Relaxed structures: BeSe

One point defect at a time was put into BeSe: Se vacancy; Se interstitial; Li interstitial. The perfect cell has 32 atoms. Its lattice was held, and the atoms relaxed.

A neutral Se vacancy in BeSe (F-43m), 32-atom cell, relaxed in r2SCAN (VASP):
{"group": "I-43m", "cell": {"a": 10.335}, "sites": [["Be", "8c", 0.1166, 0.1166, 0.8834], ["Be", "24g", 0.1257, 0.3739, 0.6261], ["Se", "6b", 0, 0, 0.5], ["Se", "24g", 0.0001, 0.2469, 0.2469]]}

A neutral Se vacancy in BeSe (F-43m), 32-atom cell, relaxed in PBEsol (VASP):
{"group": "I-43m", "cell": {"a": 10.271}, "sites": [["Be", "8c", 0.1139, 0.1139, 0.8861], ["Be", "24g", 0.1256, 0.3735, 0.6265], ["Se", "6b", 0, 0, 0.5], ["Se", "24g", 0, 0.2463, 0.7537]]}

A neutral Se interstitial in BeSe (F-43m), 32-atom cell, relaxed in r2SCAN (VASP):
{"group": "C2", "cell": {"a": 14.616, "b": 10.335, "c": 10.335, "beta": 135.0}, "sites": [["Be", "4c", 0.1167, 0.6387, 0.9987], ["Be", "4c", 0.1193, 0.3835, 0.2428], ["Be", "4c", 0.1267, 0.1363, 0.5062], ["Be", "4c", 0.1278, 0.8805, 0.7443], ["Be", "4c", 0.1284, 0.3895, 0.751], ["Be", "4c", 0.1284, 0.623, 0.5098], ["Be", "4c", 0.1291, 0.8741, 0.2871], ["Be", "4c", 0.1406, 0.1523, 0.9848], ["Se", "2a", 0, 0.5088, 0], ["Se", "2b", 0, 0.009, 0.5], ["Se", "2b", 0, 0.5048, 0.5], ["Se", "4c", 0.0002, 0.2676, 0.7392], ["Se", "4c", 0.0011, 0.7446, 0.2689], ["Se", "4c", 0.0396, 0.9856, 0.9388], ["Se", "4c", 0.2375, 0.5114, 0.0059], ["Se", "4c", 0.244, 0.2534, 0.2447], ["Se", "4c", 0.2441, 0.7644, 0.2492], ["Se", "4c", 0.2452, 0.5087, 0.4857]]}

A neutral Se interstitial in BeSe (F-43m), 32-atom cell, relaxed in PBEsol (VASP):
{"group": "C2", "cell": {"a": 14.525, "b": 10.271, "c": 10.271, "beta": 135.0}, "sites": [["Be", "4c", 0.1166, 0.6397, 0.9996], ["Be", "4c", 0.1209, 0.384, 0.2451], ["Be", "4c", 0.1256, 0.1351, 0.504], ["Be", "4c", 0.1259, 0.8753, 0.2794], ["Be", "4c", 0.1265, 0.8811, 0.7445], ["Be", "4c", 0.1285, 0.3887, 0.7513], ["Be", "4c", 0.1289, 0.623, 0.5104], ["Be", "4c", 0.1425, 0.1548, 0.9873], ["Se", "2a", 0, 0.5084, 0], ["Se", "2b", 0, 0.0088, 0.5], ["Se", "2b", 0, 0.5045, 0.5], ["Se", "4c", 0.0005, 0.2673, 0.2607], ["Se", "4c", 0.0011, 0.7442, 0.2678], ["Se", "4c", 0.0496, 0.9829, 0.9507], ["Se", "4c", 0.2369, 0.5111, 0.0055], ["Se", "4c", 0.2456, 0.7628, 0.2512], ["Se", "4c", 0.2459, 0.2553, 0.2472], ["Se", "4c", 0.2474, 0.5089, 0.4903]]}

A neutral Li interstitial in BeSe (F-43m), 32-atom cell, spin-polarized, relaxed in r2SCAN (VASP):
{"group": "I-43m", "cell": {"a": 10.335}, "sites": [["Be", "8c", 0.1325, 0.1325, 0.1325], ["Be", "24g", 0.124, 0.3747, 0.3747], ["Li", "2a", 0, 0, 0], ["Se", "8c", 0.2471, 0.2471, 0.7529], ["Se", "12d", 0, 0.25, 0.5], ["Se", "12e", 0, 0, 0.2505]]}

A neutral Li interstitial in BeSe (F-43m), 32-atom cell, spin-polarized, relaxed in PBEsol (VASP):
{"group": "I-43m", "cell": {"a": 10.271}, "sites": [["Be", "8c", 0.1322, 0.1322, 0.1322], ["Be", "24g", 0.1241, 0.3747, 0.3747], ["Li", "2a", 0, 0, 0], ["Se", "8c", 0.2469, 0.2469, 0.7531], ["Se", "12d", 0, 0.25, 0.5], ["Se", "12e", 0, 0, 0.2508]]}
